Relaxed structures: Ga7PAs6

Biaxial strain was applied to Ga7PAs6 in the (0001) plane. Positive strain is tensile. Indices refer to the conventional cell of the ordered crystal (R3m). On the cubic axes of the simpler crystal in which P and As aren't told apart, (0001) is of the type {111}. The atoms and the rest of the lattice relaxed, so that the only stress is the imposed one.

Ga7PAs6 (R3m), -1.2% biaxial strain in the (0001) plane, relaxed in PBE (VASP):
{"group": "R3m", "cell": {"a": 3.992, "c": 69.611}, "sites": [["As", "3a", 0, 0, 0.1783], ["As", "3a", 0, 0, 0.3223], ["As", "3a", 0, 0, 0.4636], ["As", "3a", 0, 0, 0.6076], ["As", "3a", 0, 0, 0.7489], ["As", "3a", 0, 0, 0.8929], ["Ga", "3a", 0, 0, 0.0013], ["Ga", "3a", 0, 0, 0.1426], ["Ga", "3a", 0, 0, 0.2866], ["Ga", "3a", 0, 0, 0.4279], ["Ga", "3a", 0, 0, 0.5719], ["Ga", "3a", 0, 0, 0.7131], ["Ga", "3a", 0, 0, 0.8573], ["P", "3a", 0, 0, 0.0356]]}

Ga7PAs6 (R3m), -2.4% biaxial strain in the (0001) plane, relaxed in PBE (VASP):
{"group": "R3m", "cell": {"a": 3.943, "c": 69.98}, "sites": [["As", "3a", 0, 0, 0.1072], ["As", "3a", 0, 0, 0.2512], ["As", "3a", 0, 0, 0.3925], ["As", "3a", 0, 0, 0.5366], ["As", "3a", 0, 0, 0.6778], ["As", "3a", 0, 0, 0.8219], ["Ga", "3a", 0, 0, 0.1426], ["Ga", "3a", 0, 0, 0.2868], ["Ga", "3a", 0, 0, 0.4279], ["Ga", "3a", 0, 0, 0.572], ["Ga", "3a", 0, 0, 0.7132], ["Ga", "3a", 0, 0, 0.8573], ["Ga", "3a", 0, 0, 0.9985], ["P", "3a", 0, 0, 0.9645]]}

Ga7PAs6 (R3m), -3.6% biaxial strain in the (0001) plane, relaxed in PBE (VASP):
{"group": "R3m", "cell": {"a": 3.895, "c": 70.367}, "sites": [["As", "3a", 0, 0, 0.1073], ["As", "3a", 0, 0, 0.2514], ["As", "3a", 0, 0, 0.3926], ["As", "3a", 0, 0, 0.5367], ["As", "3a", 0, 0, 0.6779], ["As", "3a", 0, 0, 0.822], ["Ga", "3a", 0, 0, 0.1425], ["Ga", "3a", 0, 0, 0.2867], ["Ga", "3a", 0, 0, 0.4278], ["Ga", "3a", 0, 0, 0.5719], ["Ga", "3a", 0, 0, 0.7131], ["Ga", "3a", 0, 0, 0.8572], ["Ga", "3a", 0, 0, 0.9984], ["P", "3a", 0, 0, 0.9645]]}

Ga7PAs6 (R3m), -3.6% biaxial strain in the (0001) plane, other dimensions held, relaxed in PBE (VASP):
{"group": "R3m", "cell": {"a": 3.895, "c": 69.264}, "sites": [["As", "3a", 0, 0, 0.1072], ["As", "3a", 0, 0, 0.2513], ["As", "3a", 0, 0, 0.3925], ["As", "3a", 0, 0, 0.5366], ["As", "3a", 0, 0, 0.6778], ["As", "3a", 0, 0, 0.8219], ["Ga", "3a", 0, 0, 0.1426], ["Ga", "3a", 0, 0, 0.2867], ["Ga", "3a", 0, 0, 0.4279], ["Ga", "3a", 0, 0, 0.572], ["Ga", "3a", 0, 0, 0.7132], ["Ga", "3a", 0, 0, 0.8573], ["Ga", "3a", 0, 0, 0.9985], ["P", "3a", 0, 0, 0.9644]]}
